Relaxed structures: Th5Pb3

In Th5Pb3, one Pb atom in 12 was replaced by Mg, Ga or Ge. All runs used one cell of 32 atoms, in which the atoms and the lattice relaxed.

Th5Pb3 (P63/mcm), relaxed in r2SCAN:
{"group": "P6_3/mcm", "cell": {"a": 9.545, "c": 6.528}, "sites": [["Pb", "6g", 0, 0.3859, 0.75], ["Th", "4d", "1/3", "2/3", 0], ["Th", "6g", 0, 0.2548, 0.25]]}

Th5Pb3 (P63/mcm), relaxed in PBEsol:
{"group": "P6_3/mcm", "cell": {"a": 9.429, "c": 6.403}, "sites": [["Pb", "6g", 0, 0.3888, 0.25], ["Th", "4d", "1/3", "2/3", 0], ["Th", "6g", 0, 0.2514, 0.75]]}

Th5Pb3 (P63/mcm), relaxed in HSE06:
{"group": "P6_3/mcm", "cell": {"a": 9.503, "c": 6.525}, "sites": [["Pb", "6g", 0, 0.3874, 0.75], ["Th", "4d", "1/3", "2/3", 0], ["Th", "6g", 0, 0.2543, 0.25]]}

Mg substituting for Pb in Th5Pb3 (P63/mcm), 1 in 12, relaxed in r2SCAN:
{"group": "Amm2", "cell": {"a": 13.022, "b": 16.53, "c": 9.547}, "sites": [["Mg", "2a", 0, 0, 0.6046], ["Pb", "2b", 0.5, 0, 0.6126], ["Pb", "4c", 0.245, 0, 0.3904], ["Pb", "4d", 0, 0.1933, 0.1924], ["Pb", "4e", 0.5, 0.1936, 0.1926], ["Pb", "8f", 0.2513, 0.1932, 0.807], ["Th", "2a", 0, 0, 0.2493], ["Th", "2b", 0.5, 0, 0.2545], ["Th", "4c", 0.2486, 0, 0.7511], ["Th", "4d", 0, 0.1228, 0.871], ["Th", "4e", 0.5, 0.1262, 0.8733], ["Th", "8f", 0.1248, 0.1675, 0.5006], ["Th", "8f", 0.2508, 0.1264, 0.1274], ["Th", "8f", 0.3751, 0.1664, 0.4994]]}

Mg substituting for Pb in Th5Pb3 (P63/mcm), 1 in 12, relaxed in PBEsol:
{"group": "Amm2", "cell": {"a": 12.749, "b": 16.35, "c": 9.421}, "sites": [["Mg", "2b", 0.5, 0, 0.6011], ["Pb", "2a", 0, 0, 0.609], ["Pb", "4c", 0.2551, 0, 0.3934], ["Pb", "4d", 0, 0.195, 0.1939], ["Pb", "4e", 0.5, 0.195, 0.1941], ["Pb", "8f", 0.2491, 0.1947, 0.8058], ["Th", "2a", 0, 0, 0.2504], ["Th", "2b", 0.5, 0, 0.2442], ["Th", "4c", 0.251, 0, 0.7546], ["Th", "4d", 0, 0.1246, 0.8745], ["Th", "4e", 0.5, 0.1217, 0.873], ["Th", "8f", 0.1251, 0.1663, 0.4995], ["Th", "8f", 0.2496, 0.1248, 0.1261], ["Th", "8f", 0.3752, 0.1675, 0.5006]]}

Mg substituting for Pb in Th5Pb3 (P63/mcm), 1 in 12, relaxed in HSE06:
{"group": "Amm2", "cell": {"a": 13.045, "b": 16.452, "c": 9.507}, "sites": [["Mg", "2b", 0.5, 0, 0.6054], ["Pb", "2a", 0, 0, 0.6116], ["Pb", "4c", 0.2541, 0, 0.3908], ["Pb", "4d", 0, 0.1942, 0.1936], ["Pb", "4e", 0.5, 0.1941, 0.1927], ["Pb", "8f", 0.2489, 0.1938, 0.8063], ["Th", "2a", 0, 0, 0.2543], ["Th", "2b", 0.5, 0, 0.25], ["Th", "4c", 0.2504, 0, 0.7513], ["Th", "4d", 0, 0.1264, 0.8737], ["Th", "4e", 0.5, 0.1228, 0.8717], ["Th", "8f", 0.1248, 0.1665, 0.4996], ["Th", "8f", 0.249, 0.1264, 0.127], ["Th", "8f", 0.375, 0.1673, 0.4999]]}

Ga substituting for Pb in Th5Pb3 (P63/mcm), 1 in 12, relaxed in r2SCAN:
{"group": "Amm2", "cell": {"a": 13.033, "b": 16.434, "c": 9.533}, "sites": [["Ga", "2a", 0, 0, 0.6179], ["Pb", "2b", 0.5, 0, 0.614], ["Pb", "4c", 0.251, 0, 0.3854], ["Pb", "4d", 0, 0.1924, 0.1914], ["Pb", "4e", 0.5, 0.1935, 0.1934], ["Pb", "8f", 0.2496, 0.1937, 0.8069], ["Th", "2a", 0, 0, 0.265], ["Th", "2b", 0.5, 0, 0.2547], ["Th", "4c", 0.2434, 0, 0.7434], ["Th", "4d", 0, 0.1225, 0.867], ["Th", "4e", 0.5, 0.1261, 0.8739], ["Th", "8f", 0.1232, 0.1634, 0.5021], ["Th", "8f", 0.2494, 0.1266, 0.1259], ["Th", "8f", 0.3747, 0.1669, 0.5]]}

Ga substituting for Pb in Th5Pb3 (P63/mcm), 1 in 12, relaxed in PBEsol:
{"group": "Amm2", "cell": {"a": 12.763, "b": 16.244, "c": 9.418}, "sites": [["Ga", "2a", 0, 0, 0.615], ["Pb", "2b", 0.5, 0, 0.6107], ["Pb", "4c", 0.2514, 0, 0.3883], ["Pb", "4d", 0, 0.194, 0.193], ["Pb", "4e", 0.5, 0.1948, 0.1949], ["Pb", "8f", 0.2493, 0.1955, 0.8055], ["Th", "2a", 0, 0, 0.2616], ["Th", "2b", 0.5, 0, 0.251], ["Th", "4c", 0.2436, 0, 0.7467], ["Th", "4d", 0, 0.1215, 0.8687], ["Th", "4e", 0.5, 0.1245, 0.8752], ["Th", "8f", 0.1232, 0.163, 0.5024], ["Th", "8f", 0.2493, 0.1248, 0.1241], ["Th", "8f", 0.3747, 0.167, 0.5001]]}

Ga substituting for Pb in Th5Pb3 (P63/mcm), 1 in 12, relaxed in HSE06:
{"group": "Amm2", "cell": {"a": 13.033, "b": 16.37, "c": 9.491}, "sites": [["Ga", "2a", 0, 0, 0.616], ["Pb", "2b", 0.5, 0, 0.6124], ["Pb", "4c", 0.2507, 0, 0.3871], ["Pb", "4d", 0, 0.1932, 0.1922], ["Pb", "4e", 0.5, 0.1942, 0.194], ["Pb", "8f", 0.2496, 0.1943, 0.8063], ["Th", "2a", 0, 0, 0.2635], ["Th", "2b", 0.5, 0, 0.2542], ["Th", "4c", 0.2444, 0, 0.7441], ["Th", "4d", 0, 0.1228, 0.8676], ["Th", "4e", 0.5, 0.1261, 0.8739], ["Th", "8f", 0.1234, 0.1638, 0.5018], ["Th", "8f", 0.2496, 0.1264, 0.126], ["Th", "8f", 0.3747, 0.1669, 0.4999]]}

Ge substituting for Pb in Th5Pb3 (P63/mcm), 1 in 12, relaxed in r2SCAN:
{"group": "Amm2", "cell": {"a": 13.027, "b": 16.424, "c": 9.524}, "sites": [["Ge", "2b", 0.5, 0, 0.6195], ["Pb", "2a", 0, 0, 0.6149], ["Pb", "4c", 0.2478, 0, 0.3842], ["Pb", "4d", 0, 0.1933, 0.1938], ["Pb", "4e", 0.5, 0.1923, 0.1909], ["Pb", "8f", 0.2509, 0.1938, 0.8072], ["Th", "2a", 0, 0, 0.2553], ["Th", "2b", 0.5, 0, 0.2682], ["Th", "4c", 0.2577, 0, 0.741], ["Th", "4d", 0, 0.1265, 0.8738], ["Th", "4e", 0.5, 0.1233, 0.8662], ["Th", "8f", 0.1256, 0.1669, 0.5005], ["Th", "8f", 0.251, 0.1269, 0.1259], ["Th", "8f", 0.3768, 0.1627, 0.502]]}

Ge substituting for Pb in Th5Pb3 (P63/mcm), 1 in 12, relaxed in PBEsol:
{"group": "Amm2", "cell": {"a": 12.781, "b": 16.221, "c": 9.409}, "sites": [["Ge", "2b", 0.5, 0, 0.6166], ["Pb", "2a", 0, 0, 0.612], ["Pb", "4c", 0.2471, 0, 0.3869], ["Pb", "4d", 0, 0.1946, 0.1953], ["Pb", "4e", 0.5, 0.1939, 0.1924], ["Pb", "8f", 0.2513, 0.1955, 0.8058], ["Th", "2a", 0, 0, 0.2518], ["Th", "2b", 0.5, 0, 0.2653], ["Th", "4c", 0.2578, 0, 0.7443], ["Th", "4d", 0, 0.1248, 0.8754], ["Th", "4e", 0.5, 0.1217, 0.8678], ["Th", "8f", 0.1254, 0.1671, 0.5006], ["Th", "8f", 0.251, 0.1251, 0.124], ["Th", "8f", 0.3768, 0.1622, 0.5022]]}

Ge substituting for Pb in Th5Pb3 (P63/mcm), 1 in 12, relaxed in HSE06:
{"group": "Amm2", "cell": {"a": 13.022, "b": 16.356, "c": 9.482}, "sites": [["Ge", "2a", 0, 0, 0.6175], ["Pb", "2b", 0.5, 0, 0.6133], ["Pb", "4c", 0.252, 0, 0.3857], ["Pb", "4d", 0, 0.1931, 0.1919], ["Pb", "4e", 0.5, 0.194, 0.1944], ["Pb", "8f", 0.2491, 0.1945, 0.8065], ["Th", "2a", 0, 0, 0.2669], ["Th", "2b", 0.5, 0, 0.2547], ["Th", "4c", 0.243, 0, 0.7419], ["Th", "4d", 0, 0.1233, 0.867], ["Th", "4e", 0.5, 0.1263, 0.8739], ["Th", "8f", 0.1233, 0.1629, 0.5019], ["Th", "8f", 0.2492, 0.1267, 0.1257], ["Th", "8f", 0.3744, 0.1668, 0.5004]]}
